Relaxed structures: MgCdZnO3

One point defect at a time was put into MgCdZnO3: Cd vacancy; Li interstitial. The perfect cell has 24 atoms. Its lattice was held, and the atoms relaxed.

A neutral Cd vacancy in MgCdZnO3 (P3m1), 24-atom cell, spin-polarized, relaxed in PBE (VASP):
{"group": "P3m1", "cell": {"a": 6.281, "c": 7.807}, "sites": [["Cd", "3d", 0.0026, 0.5013, 0.3278], ["Mg", "1b", "1/3", "2/3", 0.9882], ["Mg", "3d", 0.324, 0.162, 0.0004], ["O", "1a", 0, 0, 0.8369], ["O", "1b", "1/3", "2/3", 0.5261], ["O", "1c", "2/3", "1/3", 0.1375], ["O", "3d", 0.173, 0.346, 0.1297], ["O", "3d", 0.3492, 0.1746, 0.5347], ["O", "3d", 0.5018, 0.0036, 0.8357], ["Zn", "1c", "2/3", "1/3", 0.6836], ["Zn", "3d", 0.1628, 0.3256, 0.6704]]}

A neutral Li interstitial in MgCdZnO3 (P3m1), 24-atom cell, relaxed in PBE (VASP):
{"group": "P3m1", "cell": {"a": 6.281, "c": 7.807}, "sites": [["Cd", "1b", "1/3", "2/3", 0.3762], ["Cd", "3d", 0.3324, 0.1662, 0.3229], ["Li", "1b", "1/3", "2/3", 0.0896], ["Mg", "1c", "2/3", "1/3", 0.9887], ["Mg", "3d", 0.1534, 0.3067, 0.9693], ["O", "1a", 0, 0, 0.1228], ["O", "1b", "1/3", "2/3", 0.8465], ["O", "1c", "2/3", "1/3", 0.5178], ["O", "3d", 0.0047, 0.5024, 0.1273], ["O", "3d", 0.1633, 0.3267, 0.533], ["O", "3d", 0.3374, 0.1687, 0.8329], ["Zn", "1a", 0, 0, 0.6636], ["Zn", "3d", 0.5044, 0.0088, 0.676]]}
